Relaxed structures: BiSb3Se2Te4

A uniaxial stress strained BiSb3Se2Te4 along [010]. Positive strain is tensile. Indices refer to the conventional cell of the ordered crystal (Cm). The atoms and the rest of the lattice relaxed, so that the only stress is the imposed one.

BiSb3Se2Te4 (Cm), relaxed in PBE+D3(BJ) (VASP):
{"group": "Cm", "cell": {"a": 19.721, "b": 4.218, "c": 7.308, "beta": 97.22}, "sites": [["Bi", "2a", 0.4007, 0.5, 0.2903], ["Sb", "2a", 0.0964, 0.5, 0.186], ["Sb", "2a", 0.1006, 0, 0.7136], ["Sb", "2a", 0.4074, 0, 0.8104], ["Se", "2a", 0.0027, 0, 0.9989], ["Se", "2a", 0.1773, 0.5, 0.8967], ["Te", "2a", 0.0048, 0.5, 0.5047], ["Te", "2a", 0.1836, 0, 0.3931], ["Te", "2a", 0.3086, 0, 0.0887], ["Te", "2a", 0.318, 0.5, 0.6176]]}

BiSb3Se2Te4 (Cm), +0.75% uniaxial strain along [010], relaxed in PBE+D3(BJ) (VASP):
{"group": "Cm", "cell": {"a": 19.675, "b": 4.25, "c": 7.293, "beta": 97.5}, "sites": [["Bi", "2a", 0.4006, 0.5, 0.2901], ["Sb", "2a", 0.0965, 0.5, 0.1858], ["Sb", "2a", 0.1006, 0, 0.7137], ["Sb", "2a", 0.4073, 0, 0.8103], ["Se", "2a", 0.0027, 0, 0.999], ["Se", "2a", 0.1773, 0.5, 0.8969], ["Te", "2a", 0.0048, 0.5, 0.5048], ["Te", "2a", 0.1837, 0, 0.3934], ["Te", "2a", 0.3085, 0, 0.0885], ["Te", "2a", 0.318, 0.5, 0.6175]]}

BiSb3Se2Te4 (Cm), +1.5% uniaxial strain along [010], relaxed in PBE+D3(BJ) (VASP):
{"group": "Cm", "cell": {"a": 19.629, "b": 4.282, "c": 7.278, "beta": 97.79}, "sites": [["Bi", "2a", 0.4006, 0.5, 0.2898], ["Sb", "2a", 0.0966, 0.5, 0.1856], ["Sb", "2a", 0.1006, 0, 0.7138], ["Sb", "2a", 0.4073, 0, 0.8103], ["Se", "2a", 0.0027, 0, 0.9991], ["Se", "2a", 0.1773, 0.5, 0.897], ["Te", "2a", 0.0048, 0.5, 0.5048], ["Te", "2a", 0.1838, 0, 0.3937], ["Te", "2a", 0.3084, 0, 0.0885], ["Te", "2a", 0.3179, 0.5, 0.6174]]}

BiSb3Se2Te4 (Cm), +2.25% uniaxial strain along [010], relaxed in PBE+D3(BJ) (VASP):
{"group": "Cm", "cell": {"a": 19.581, "b": 4.313, "c": 7.264, "beta": 98.07}, "sites": [["Bi", "2a", 0.0995, 0, 0.7105], ["Sb", "2a", 0.0928, 0.5, 0.1898], ["Sb", "2a", 0.3994, 0.5, 0.286], ["Sb", "2a", 0.4033, 0, 0.8145], ["Se", "2a", 0.3227, 0, 0.1029], ["Se", "2a", 0.4972, 0.5, 0.0007], ["Te", "2a", 0.1821, 0, 0.3828], ["Te", "2a", 0.1917, 0.5, 0.9116], ["Te", "2a", 0.3161, 0.5, 0.6059], ["Te", "2a", 0.4952, 0, 0.4952]]}

BiSb3Se2Te4 (Cm), +2.25% uniaxial strain along [010], other dimensions held, relaxed in PBE+D3(BJ) (VASP):
{"group": "Cm", "cell": {"a": 19.717, "b": 4.313, "c": 7.307, "beta": 97.23}, "sites": [["Bi", "2a", 0.0987, 0, 0.7082], ["Sb", "2a", 0.0924, 0.5, 0.1884], ["Sb", "2a", 0.4001, 0.5, 0.288], ["Sb", "2a", 0.4037, 0, 0.8164], ["Se", "2a", 0.324, 0, 0.1069], ["Se", "2a", 0.4973, 0.5, 0.0007], ["Te", "2a", 0.1809, 0, 0.379], ["Te", "2a", 0.1902, 0.5, 0.9071], ["Te", "2a", 0.3175, 0.5, 0.6099], ["Te", "2a", 0.4953, 0, 0.4953]]}
